Relaxed structures: ZrTi3O8

Biaxial strain was applied to ZrTi3O8 in the (001) plane. Positive strain is tensile. Indices refer to the conventional cell of the ordered crystal (P-4m2). The atoms and the rest of the lattice relaxed, so that the only stress is the imposed one.

ZrTi3O8 (P-4m2), -2.4% biaxial strain in the (001) plane, relaxed in PBE (VASP):
{"group": "P-4m2", "cell": {"a": 3.768, "c": 10.348}, "sites": [["O", "2e", 0, 0, 0.2173], ["O", "2f", 0.5, 0.5, 0.3053], ["O", "2g", 0, 0.5, 0.0659], ["O", "2g", 0, 0.5, 0.457], ["Ti", "1c", 0.5, 0.5, 0.5], ["Ti", "2g", 0, 0.5, 0.2631], ["Zr", "1a", 0, 0, 0]]}

ZrTi3O8 (P-4m2), -1.2% biaxial strain in the (001) plane, relaxed in PBE (VASP):
{"group": "P-4m2", "cell": {"a": 3.815, "c": 10.163}, "sites": [["O", "2e", 0, 0, 0.2194], ["O", "2f", 0.5, 0.5, 0.3033], ["O", "2g", 0, 0.5, 0.0639], ["O", "2g", 0, 0.5, 0.4591], ["Ti", "1c", 0.5, 0.5, 0.5], ["Ti", "2g", 0, 0.5, 0.2633], ["Zr", "1a", 0, 0, 0]]}

ZrTi3O8 (P-4m2), +1.2% biaxial strain in the (001) plane, relaxed in PBE (VASP):
{"group": "P-4m2", "cell": {"a": 3.907, "c": 9.839}, "sites": [["O", "2e", 0, 0, 0.2231], ["O", "2f", 0.5, 0.5, 0.2995], ["O", "2g", 0, 0.5, 0.0598], ["O", "2g", 0, 0.5, 0.4627], ["Ti", "1c", 0.5, 0.5, 0.5], ["Ti", "2g", 0, 0.5, 0.2633], ["Zr", "1a", 0, 0, 0]]}

ZrTi3O8 (P-4m2), +2.4% biaxial strain in the (001) plane, relaxed in PBE (VASP):
{"group": "P-4m2", "cell": {"a": 3.954, "c": 9.701}, "sites": [["O", "2e", 0, 0, 0.2245], ["O", "2f", 0.5, 0.5, 0.2979], ["O", "2g", 0, 0.5, 0.0577], ["O", "2g", 0, 0.5, 0.4641], ["Ti", "1c", 0.5, 0.5, 0.5], ["Ti", "2g", 0, 0.5, 0.2631], ["Zr", "1a", 0, 0, 0]]}

ZrTi3O8 (P-4m2), +2.4% biaxial strain in the (001) plane, other dimensions held, relaxed in PBE (VASP):
{"group": "P-4m2", "cell": {"a": 3.954, "c": 9.993}, "sites": [["O", "2e", 0, 0, 0.2209], ["O", "2f", 0.5, 0.5, 0.3017], ["O", "2g", 0, 0.5, 0.0604], ["O", "2g", 0, 0.5, 0.46], ["Ti", "1c", 0.5, 0.5, 0.5], ["Ti", "2g", 0, 0.5, 0.2628], ["Zr", "1a", 0, 0, 0]]}
